Trigonal NbZrSiO6 from first principles

NbZrSiO6 was derived from HfZrTiO6 (P3m1; itself made from HfO2 by substitution) by replacing Hf by Nb, then replacing Ti by Si.

We optimised the atoms and lattice with plane-wave PBE in VASP, keeping the symmetry. For comparison we relaxed it with the machine-learned potential MACE-MPA-0.

Computing times, on virtual CPUs of a shared server
Method | k-points | One run
PBE (VASP) | 11×11×4 | 2.3 min on 1 CPU
MS2 (VASP) | 11×11×4 | 4.1 min on 2 CPUs
MACE-MPA-0 | n/a | under 1 s on 1 CPU
One run is the wall time to compute the 9-atom cell from scratch, at fixed geometry with those k-points, plus any analysis of its bands, orbitals and charges, which differs between methods.

A machine-learned potential finds that this structure, once disturbed, distorts and gains at least 360 meV per atom. The density of states is a broadened average over interpolated bands, and can be 20% or more from the value at the Fermi level itself.

Formation energy (eV/atom): PBE gives −2.400, MACE-MPA-0 gives −2.549
Volume per atom (Å³): PBE gives 10.00, MACE-MPA-0 gives 10.06
Density of states at E_F (states/eV per atom): PBE gives 0.64

It has no band gap in PBE, and the states at the Fermi level are mainly Nb d.

At 0 K, MACE-MPA-0 finds it unstable, with imaginary vibration at the zone centre (down to 314i cm⁻¹).

The crystal is trigonal (P3m1). Its primitive cell in extended XYZ format, in Å:
9
Lattice="3.5659 0 0 -1.783 3.0882 0 0 0 8.1709" pbc="T T T"
O 0 0 5.918
O 1.783 1.029 7.217
O 1.783 1.029 3.65
O 0 2.059 4.877
O 0 2.059 0.615
O 0 0 2.197
Si 1.783 1.029 5.44
Zr 0 0 8.043
Nb 0 2.059 2.898